Relaxed structures: NbWS4

In a sheet of NbWS4, a fraction x of the Nb atoms was replaced by Ta. Every composition used one cell of 12 atoms with 2 of these sites, and the atoms and the in-plane lattice relaxed.

A sheet of NbWS4, relaxed in PBEsol (VASP):
12
Lattice="0 -6.4633 0 5.6076 3.2316 0 0 0 16.1574" pbc="T T F"
S 0.966 -4.847 6.545
S 3.711 -3.232 6.514
S 0.966 -1.616 6.545
S 3.711 0 6.514
W 1.892 -3.232 8.08
Nb 4.649 -1.616 8.08
W 1.892 0 8.08
Nb 4.649 1.616 8.08
S 0.966 -4.847 9.614
S 3.711 -3.232 9.646
S 0.966 -1.616 9.614
S 3.711 0 9.646

A sheet of NbWS4, relaxed in revPBE (SIESTA):
12
Lattice="0 -6.5944 0 5.7213 3.2972 0 0 0 16.1574" pbc="T T F"
S 0.985 -4.946 6.531
S 3.787 -3.297 6.499
S 0.985 -1.649 6.531
S 3.787 0 6.499
W 1.934 -3.297 8.08
Nb 4.739 -1.649 8.08
W 1.934 0 8.08
Nb 4.739 1.649 8.08
S 0.985 -4.946 9.628
S 0.985 -1.649 9.628
S 3.787 -3.297 9.661
S 3.787 0 9.661

A sheet of TaNbW2S8, relaxed in PBEsol (VASP):
12
Lattice="0 -6.4635 0 5.6071 3.2317 0 0 0 16.1495" pbc="T T F"
S 0.965 -4.848 6.533
S 3.713 -3.235 6.51
S 0.962 -1.616 6.543
S 3.713 0.003 6.51
W 1.887 -3.239 8.075
Nb 4.657 -1.616 8.075
W 1.887 0.007 8.075
Ta 4.647 1.616 8.075
S 0.965 -4.848 9.617
S 3.713 -3.235 9.639
S 0.962 -1.616 9.606
S 3.713 0.003 9.639

A sheet of TaNbW2S8, relaxed in revPBE (SIESTA):
12
Lattice="0 -6.59 0 5.7177 3.295 0 0 0 16.1495" pbc="T T F"
S 0.984 -4.943 6.518
S 3.789 -3.301 6.496
S 0.978 -1.648 6.53
S 3.789 0.006 6.496
W 1.927 -3.305 8.075
Nb 4.745 -1.648 8.075
W 1.927 0.01 8.075
Ta 4.735 1.648 8.075
S 0.984 -4.943 9.632
S 0.978 -1.648 9.62
S 3.789 -3.301 9.653
S 3.789 0.006 9.653

A sheet of TaWS4, relaxed in PBEsol (VASP):
12
Lattice="0 -6.4631 0 5.6067 3.2316 0 0 0 16.1495" pbc="T T F"
S 0.962 -4.847 6.536
S 3.715 -3.232 6.512
S 0.962 -1.616 6.536
S 3.715 0 6.512
W 1.883 -3.232 8.075
Ta 4.655 -1.616 8.075
W 1.883 0 8.075
Ta 4.655 1.616 8.075
S 0.962 -4.847 9.614
S 3.715 -3.232 9.638
S 0.962 -1.616 9.614
S 3.715 0 9.638

A sheet of TaWS4, relaxed in revPBE (SIESTA):
12
Lattice="0 -6.5869 0 5.7147 3.2934 0 0 0 16.1495" pbc="T T F"
S 0.977 -4.94 6.521
S 3.791 -3.293 6.498
S 0.977 -1.647 6.521
S 3.791 0 6.498
W 1.921 -3.293 8.075
Ta 4.742 -1.647 8.075
W 1.921 0 8.075
Ta 4.742 1.647 8.075
S 0.977 -4.94 9.628
S 0.977 -1.647 9.628
S 3.791 -3.293 9.651
S 3.791 0 9.651
